Relaxed structures: MgCu3Ga2

In MgCu3Ga2, one Mg atom in 6 was replaced by Ag, Cd or Sn. All runs used one cell of 36 atoms, in which the atoms and the lattice relaxed.

MgCu3Ga2 (P63/mmc), relaxed in PBEsol:
{"group": "P6_3/mmc", "cell": {"a": 4.144, "c": 11.297}, "sites": [["Cu", "2a", 0, 0, 0], ["Cu", "4f", "1/3", "2/3", 0.6342], ["Ga", "4f", "1/3", "2/3", 0.0944], ["Mg", "2b", 0, 0, 0.25]]}

MgCu3Ga2 (P63/mmc), relaxed in HSE06:
{"group": "P6_3/mmc", "cell": {"a": 4.206, "c": 11.445}, "sites": [["Cu", "2a", 0, 0, 0], ["Cu", "4f", "1/3", "2/3", 0.6337], ["Ga", "4f", "1/3", "2/3", 0.0953], ["Mg", "2b", 0, 0, 0.25]]}

Ag substituting for Mg in MgCu3Ga2 (P63/mmc), 1 in 6, relaxed in r2SCAN:
{"group": "P-62m", "cell": {"a": 7.192, "c": 11.333}, "sites": [["Ag", "1a", 0, 0, 0], ["Cu", "2e", 0, 0, 0.2521], ["Cu", "4h", "1/3", "2/3", 0.2478], ["Cu", "6i", 0, 0.3359, 0.1164], ["Cu", "6i", 0, 0.667, 0.3825], ["Ga", "6i", 0, 0.3338, 0.344], ["Ga", "6i", 0, 0.6689, 0.1531], ["Mg", "1b", 0, 0, 0.5], ["Mg", "2c", "1/3", "2/3", 0], ["Mg", "2d", "1/3", "2/3", 0.5]]}

Ag substituting for Mg in MgCu3Ga2 (P63/mmc), 1 in 6, relaxed in PBEsol:
{"group": "P-62m", "cell": {"a": 7.179, "c": 11.235}, "sites": [["Ag", "1a", 0, 0, 0], ["Cu", "2e", 0, 0, 0.2522], ["Cu", "4h", "1/3", "2/3", 0.2475], ["Cu", "6i", 0, 0.3366, 0.1159], ["Cu", "6i", 0, 0.6672, 0.3826], ["Ga", "6i", 0, 0.3339, 0.3446], ["Ga", "6i", 0, 0.6699, 0.1516], ["Mg", "1b", 0, 0, 0.5], ["Mg", "2c", "1/3", "2/3", 0], ["Mg", "2d", "1/3", "2/3", 0.5]]}

Ag substituting for Mg in MgCu3Ga2 (P63/mmc), 1 in 6, relaxed in HSE06:
{"group": "P-62m", "cell": {"a": 7.291, "c": 11.382}, "sites": [["Ag", "1a", 0, 0, 0], ["Cu", "2e", 0, 0, 0.2524], ["Cu", "4h", "1/3", "2/3", 0.2477], ["Cu", "6i", 0, 0.337, 0.1169], ["Cu", "6i", 0, 0.6668, 0.3819], ["Ga", "6i", 0, 0.3335, 0.3461], ["Ga", "6i", 0, 0.6702, 0.1503], ["Mg", "1b", 0, 0, 0.5], ["Mg", "2c", "1/3", "2/3", 0], ["Mg", "2d", "1/3", "2/3", 0.5]]}

Cd substituting for Mg in MgCu3Ga2 (P63/mmc), 1 in 6, relaxed in r2SCAN:
{"group": "P-62m", "cell": {"a": 7.195, "c": 11.421}, "sites": [["Cd", "1a", 0, 0, 0], ["Cu", "2e", 0, 0, 0.2542], ["Cu", "4h", "1/3", "2/3", 0.2493], ["Cu", "6i", 0, 0.3335, 0.1164], ["Cu", "6i", 0, 0.667, 0.3847], ["Ga", "6i", 0, 0.3338, 0.344], ["Ga", "6i", 0, 0.6647, 0.1592], ["Mg", "1b", 0, 0, 0.5], ["Mg", "2c", "1/3", "2/3", 0], ["Mg", "2d", "1/3", "2/3", 0.5]]}

Cd substituting for Mg in MgCu3Ga2 (P63/mmc), 1 in 6, relaxed in PBEsol:
{"group": "P-62m", "cell": {"a": 7.181, "c": 11.329}, "sites": [["Cd", "1a", 0, 0, 0], ["Cu", "2e", 0, 0, 0.2539], ["Cu", "4h", "1/3", "2/3", 0.2491], ["Cu", "6i", 0, 0.3334, 0.1159], ["Cu", "6i", 0, 0.6673, 0.3848], ["Ga", "6i", 0, 0.334, 0.3447], ["Ga", "6i", 0, 0.6648, 0.1578], ["Mg", "1b", 0, 0, 0.5], ["Mg", "2c", "1/3", "2/3", 0], ["Mg", "2d", "1/3", "2/3", 0.5]]}

Cd substituting for Mg in MgCu3Ga2 (P63/mmc), 1 in 6, relaxed in HSE06:
{"group": "P-62m", "cell": {"a": 7.294, "c": 11.47}, "sites": [["Cd", "1a", 0, 0, 0], ["Cu", "2e", 0, 0, 0.2545], ["Cu", "4h", "1/3", "2/3", 0.249], ["Cu", "6i", 0, 0.334, 0.1167], ["Cu", "6i", 0, 0.6671, 0.3842], ["Ga", "6i", 0, 0.3339, 0.346], ["Ga", "6i", 0, 0.6651, 0.157], ["Mg", "1b", 0, 0, 0.5], ["Mg", "2c", "1/3", "2/3", 0], ["Mg", "2d", "1/3", "2/3", 0.5]]}

Sn substituting for Mg in MgCu3Ga2 (P63/mmc), 1 in 6, relaxed in r2SCAN:
{"group": "P-62m", "cell": {"a": 7.125, "c": 11.822}, "sites": [["Cu", "2e", 0, 0, 0.2628], ["Cu", "4h", "1/3", "2/3", 0.2522], ["Cu", "6i", 0, 0.3301, 0.112], ["Cu", "6i", 0, 0.6674, 0.3902], ["Ga", "6i", 0, 0.335, 0.3374], ["Ga", "6i", 0, 0.6603, 0.1713], ["Mg", "1b", 0, 0, 0.5], ["Mg", "2c", "1/3", "2/3", 0], ["Mg", "2d", "1/3", "2/3", 0.5], ["Sn", "1a", 0, 0, 0]]}

Sn substituting for Mg in MgCu3Ga2 (P63/mmc), 1 in 6, relaxed in PBEsol:
{"group": "P-62m", "cell": {"a": 7.122, "c": 11.699}, "sites": [["Cu", "2e", 0, 0, 0.2616], ["Cu", "4h", "1/3", "2/3", 0.252], ["Cu", "6i", 0, 0.3303, 0.1128], ["Cu", "6i", 0, 0.6673, 0.3897], ["Ga", "6i", 0, 0.3348, 0.3397], ["Ga", "6i", 0, 0.6605, 0.1692], ["Mg", "1b", 0, 0, 0.5], ["Mg", "2c", "1/3", "2/3", 0], ["Mg", "2d", "1/3", "2/3", 0.5], ["Sn", "1a", 0, 0, 0]]}

Sn substituting for Mg in MgCu3Ga2 (P63/mmc), 1 in 6, relaxed in HSE06:
{"group": "P-62m", "cell": {"a": 7.203, "c": 11.953}, "sites": [["Cu", "2e", 0, 0, 0.2629], ["Cu", "4h", "1/3", "2/3", 0.2515], ["Cu", "6i", 0, 0.3307, 0.1116], ["Cu", "6i", 0, 0.6678, 0.3905], ["Ga", "6i", 0, 0.3355, 0.3376], ["Ga", "6i", 0, 0.6604, 0.171], ["Mg", "1b", 0, 0, 0.5], ["Mg", "2c", "1/3", "2/3", 0], ["Mg", "2d", "1/3", "2/3", 0.5], ["Sn", "1a", 0, 0, 0]]}
